Computed properties of ZnMn2SnO6 (R3)

The starting structure is a calculated one from the Alexandria database (agm004948991).

Method
Our DFT code relaxed the cell in r2SCAN, with our DFT code's soft PAW datasets, plane waves to 500 eV, Gaussian smearing of 0.1 eV. A copy was also relaxed with the hybrid HSE06 (our DFT code) and PBEsol (our DFT code).

Computing times, on virtual CPUs of a shared AMD EPYC server
Method | k-points | One run
r2SCAN (our DFT code) | 8×8×8 | 4.2 min on 1 CPU
PBEsol (our DFT code) | 8×8×8 | 2.3 min on 1 CPU
mBEEF (VASP) | 8×8×8 | not given
r2SCAN (our DFT code, second run) | 8×8×8 | 2.5 min on 1 CPU
B1WC (VASP) | 3×3×3 | not given
HSE06 (our DFT code) | 8×8×8 | 2.2 min on 16 CPUs
HSE06 (VASP) | 4×4×4 | not given
One run is the wall time to compute the 10-atom cell from scratch, at fixed geometry with those k-points, plus any analysis of its bands, orbitals and charges, which differs between methods. Semilocal runs correct the energies, forces and stresses of B1WC (VASP) for a coarse k-mesh, and a single run's time leaves them out.

The formation energy's elemental references include antiferromagnetic fcc Mn. Bulk ZnMn2SnO6 was computed with parallel spins. At its relaxed geometry under PBEsol, the lower of two antiparallel starts ends within 15 meV per magnetic atom, so the true order is left open.

Structure
data_ZnMn2SnO6
_symmetry_space_group_name_H-M 'R3'
_symmetry_Int_Tables_number 146
_cell_length_a 5.157
_cell_length_b 5.157
_cell_length_c 14.019
_cell_angle_alpha 90
_cell_angle_beta 90
_cell_angle_gamma 120
loop_
_atom_site_label
_atom_site_fract_x
_atom_site_fract_y
_atom_site_fract_z
O1 0.3015 0.3405 0.2834
O2 0.2967 0.0045 0.1242
Mn1 0 0 0.2124
Mn2 0 0 0.7233
Zn1 0 0 0.0006
Sn1 0 0 0.5176

Properties
Property | r2SCAN | HSE06 | PBEsol
Band gap (eV) | 0.35 | 2.06 | 0.00
Formation energy (eV/atom) | −1.871 | −1.671 | −1.587
Spin moment per atom (μB) | 0.80 | 0.80 | 0.80
Volume per atom (Å³) | 10.76 | 10.85 | 10.61
Harmonic-mean electron mass (m_e) | 0.765 | 1.162 | n/a

In r2SCAN the valence edge is mainly Mn d and O p; the conduction edge is mainly Mn d and O p. PBEsol+DMFT in the program w2dynamics has no result, as it moved more charge than its fixed density allows.

Stability
At 0 K, r2SCAN finds no imaginary vibration at the zone centre.